HoNi4Ge12 (Im-3)

The starting structure is that of PrFe4P12 (Im-3), with Pr replaced by Ho, Fe replaced by Ni, and P replaced by Ge.

Method
VASP relaxed the atoms and the lattice in PBE, with PBE PAW potentials (Ni_pv, Ge_d, Ho_3), a 520 eV cutoff, Gaussian smearing of 0.1 eV and 5×5×5 k-points along the computed cell's own vectors. The spins are collinear and spin–orbit coupling is left out, so no moment has an orbital part. An atom's moment is the part within a sphere round it, so the atoms' moments needn't add up to the cell's.

Computing times, on virtual CPUs of a shared Intel Xeon server
Method | k-points | Work | Runs | Total CPU time
PBE (VASP) | 5×5×5 | 1 cell of 17 atoms, relaxed | 4 | 2.6 h
A total includes any relaxation, mostly from another method's geometry, and further runs for band edges, spin states, other properties or references, whose cells and meshes can differ.

The 4f electrons of Ho are frozen in the core, as in Ho³⁺, so no computed moment includes theirs. By Hund's rules the free ion has 10 μB, from spin and orbit together, and a crystal's field can lower that. The PBE formation energy is against the pure elements, each relaxed by the same method, and has no fitted corrections. In a test on known compounds, such values lay typically 0.05 eV per atom from measured enthalpies, and over 0.18 in one case of ten. It doesn't show whether the crystal is stable against other compounds.

Structure
The crystal is cubic, Im-3 (No. 204), with a = 8.385 Å. These and the sites are of the conventional cell, and the computed one has 17 atoms.

Element | Site | Position | Spin moment in PBE, without the 4f electrons of Ho (μB)
Ni | 8c | 1/4, 1/4, 1/4 | 0.00
Ge | 24g | 0, 0.1609, 0.3461 | 0.00
Ho | 2a | 0, 0, 0 | 0.00

Results
Net spin moment of the 17-atom cell, without the 4f electrons of Ho: PBE gives 0.00 μB
Formation energy: PBE gives −0.183 eV/atom
Volume: PBE gives 17.34 Å³ per atom

In PBE the state given has no atom with a moment of 0.1 μB or more, and no gap or one of under 0.1 eV. Its spins started with sizes of 1.5 μB on Ni. The crystal was first relaxed from a start with parallel spins, and two other patterns of signs were then tried at that geometry. Both ended with much the same moments as the first. An order that wasn't tried may lie lower. The relaxation kept the symmetry of the atoms and their starting spins. Any distortions of under 0.02 Å were then averaged out.